Relaxed structures: In2GaYN4

A uniaxial stress strained In2GaYN4 along [001]. Positive strain is tensile. Indices refer to the conventional cell of the ordered crystal (Pm). On the hexagonal axes of the simpler crystal in which Y and Ga aren't told apart, [001] is of the type <10-10>. The atoms and the rest of the lattice relaxed, so that the only stress is the imposed one.

In2GaYN4 (Pm), -2% uniaxial strain along [001], relaxed in r2SCAN (VASP):
{"group": "Pm", "cell": {"a": 5.569, "b": 3.542, "c": 6.074, "beta": 90.48}, "sites": [["Ga", "1a", 0.5037, 0, 0.6631], ["In", "1a", 0.9988, 0, 0.3445], ["In", "1b", 0.0011, 0.5, 0.8217], ["N", "1a", 0.1509, 0, 0.6719], ["N", "1a", 0.6118, 0, 0.3619], ["N", "1b", 0.0987, 0.5, 0.1663], ["N", "1b", 0.6098, 0.5, 0.8034], ["Y", "1b", 0.5052, 0.5, 0.1672]]}

In2GaYN4 (Pm), -2% uniaxial strain along [001], relaxed in PBEsol (Quantum ESPRESSO):
{"group": "Pm", "cell": {"a": 5.541, "b": 3.523, "c": 6.048, "beta": 90.52}, "sites": [["Ga", "1a", 0.5041, 0, 0.6637], ["In", "1a", 0.9989, 0, 0.344], ["In", "1b", 0.0008, 0.5, 0.8217], ["N", "1a", 0.1499, 0, 0.6717], ["N", "1a", 0.612, 0, 0.3614], ["N", "1b", 0.0994, 0.5, 0.166], ["N", "1b", 0.6099, 0.5, 0.8045], ["Y", "1b", 0.505, 0.5, 0.167]]}

In2GaYN4 (Pm), -1% uniaxial strain along [001], relaxed in r2SCAN (VASP):
{"group": "Pm", "cell": {"a": 5.546, "b": 3.53, "c": 6.136, "beta": 90.45}, "sites": [["Ga", "1a", 0.5041, 0, 0.6628], ["In", "1a", 0.9998, 0, 0.3453], ["In", "1b", 0.0018, 0.5, 0.8223], ["N", "1a", 0.1498, 0, 0.6704], ["N", "1a", 0.6106, 0, 0.3632], ["N", "1b", 0.0981, 0.5, 0.165], ["N", "1b", 0.6088, 0.5, 0.8043], ["Y", "1b", 0.507, 0.5, 0.1667]]}

In2GaYN4 (Pm), -1% uniaxial strain along [001], relaxed in PBEsol (Quantum ESPRESSO):
{"group": "Pm", "cell": {"a": 5.516, "b": 3.511, "c": 6.11, "beta": 90.49}, "sites": [["Ga", "1a", 0.5045, 0, 0.6634], ["In", "1a", 0, 0, 0.3448], ["In", "1b", 0.0016, 0.5, 0.8224], ["N", "1a", 0.1488, 0, 0.6701], ["N", "1a", 0.6107, 0, 0.3627], ["N", "1b", 0.0988, 0.5, 0.1647], ["N", "1b", 0.6088, 0.5, 0.8054], ["Y", "1b", 0.5068, 0.5, 0.1666]]}

In2GaYN4 (Pm), +1% uniaxial strain along [001], relaxed in r2SCAN (VASP):
{"group": "Pm", "cell": {"a": 5.495, "b": 3.508, "c": 6.26, "beta": 90.41}, "sites": [["Ga", "1a", 0.5051, 0, 0.662], ["In", "1a", 0.0021, 0, 0.3469], ["In", "1b", 0.0034, 0.5, 0.8235], ["N", "1a", 0.1476, 0, 0.6677], ["N", "1a", 0.6079, 0, 0.3654], ["N", "1b", 0.0965, 0.5, 0.1627], ["N", "1b", 0.6067, 0.5, 0.8059], ["Y", "1b", 0.5107, 0.5, 0.1659]]}

In2GaYN4 (Pm), +1% uniaxial strain along [001], relaxed in PBEsol (Quantum ESPRESSO):
{"group": "Pm", "cell": {"a": 5.464, "b": 3.489, "c": 6.233, "beta": 90.43}, "sites": [["Ga", "1a", 0.5053, 0, 0.6629], ["In", "1a", 0.0023, 0, 0.346], ["In", "1b", 0.0033, 0.5, 0.8236], ["N", "1a", 0.1465, 0, 0.6671], ["N", "1a", 0.608, 0, 0.3652], ["N", "1b", 0.0973, 0.5, 0.1621], ["N", "1b", 0.6066, 0.5, 0.8071], ["Y", "1b", 0.5107, 0.5, 0.166]]}

In2GaYN4 (Pm), +2% uniaxial strain along [001], relaxed in r2SCAN (VASP):
{"group": "Pm", "cell": {"a": 5.468, "b": 3.499, "c": 6.322, "beta": 90.39}, "sites": [["Ga", "1a", 0.5054, 0, 0.6616], ["In", "1a", 0.0035, 0, 0.3477], ["In", "1b", 0.0043, 0.5, 0.8241], ["N", "1a", 0.1464, 0, 0.6665], ["N", "1a", 0.6065, 0, 0.3664], ["N", "1b", 0.0956, 0.5, 0.1617], ["N", "1b", 0.6055, 0.5, 0.8065], ["Y", "1b", 0.5128, 0.5, 0.1656]]}

In2GaYN4 (Pm), +2% uniaxial strain along [001], relaxed in PBEsol (Quantum ESPRESSO):
{"group": "Pm", "cell": {"a": 5.436, "b": 3.48, "c": 6.295, "beta": 90.42}, "sites": [["Ga", "1a", 0.5058, 0, 0.6624], ["In", "1a", 0.0037, 0, 0.347], ["In", "1b", 0.0042, 0.5, 0.8241], ["N", "1a", 0.1453, 0, 0.666], ["N", "1a", 0.6065, 0, 0.366], ["N", "1b", 0.0963, 0.5, 0.1612], ["N", "1b", 0.6054, 0.5, 0.8077], ["Y", "1b", 0.5126, 0.5, 0.1656]]}

In2GaYN4 (Pm), +2% uniaxial strain along [001], other dimensions held, relaxed in r2SCAN (VASP):
{"group": "Pm", "cell": {"a": 5.521, "b": 3.519, "c": 6.322, "beta": 90.43}, "sites": [["Ga", "1a", 0.5048, 0, 0.6613], ["In", "1a", 0.0021, 0, 0.3471], ["In", "1b", 0.0036, 0.5, 0.8238], ["N", "1a", 0.1473, 0, 0.6669], ["N", "1a", 0.6077, 0, 0.3657], ["N", "1b", 0.0969, 0.5, 0.1625], ["N", "1b", 0.6067, 0.5, 0.8066], ["Y", "1b", 0.5109, 0.5, 0.1661]]}

In2GaYN4 (Pm), +2% uniaxial strain along [001], other dimensions held, relaxed in PBEsol (Quantum ESPRESSO):
{"group": "Pm", "cell": {"a": 5.491, "b": 3.5, "c": 6.295, "beta": 90.47}, "sites": [["Ga", "1a", 0.5052, 0, 0.6621], ["In", "1a", 0.0022, 0, 0.3465], ["In", "1b", 0.0034, 0.5, 0.8238], ["N", "1a", 0.1463, 0, 0.6664], ["N", "1a", 0.6077, 0, 0.3653], ["N", "1b", 0.0977, 0.5, 0.162], ["N", "1b", 0.6067, 0.5, 0.8078], ["Y", "1b", 0.5107, 0.5, 0.1661]]}
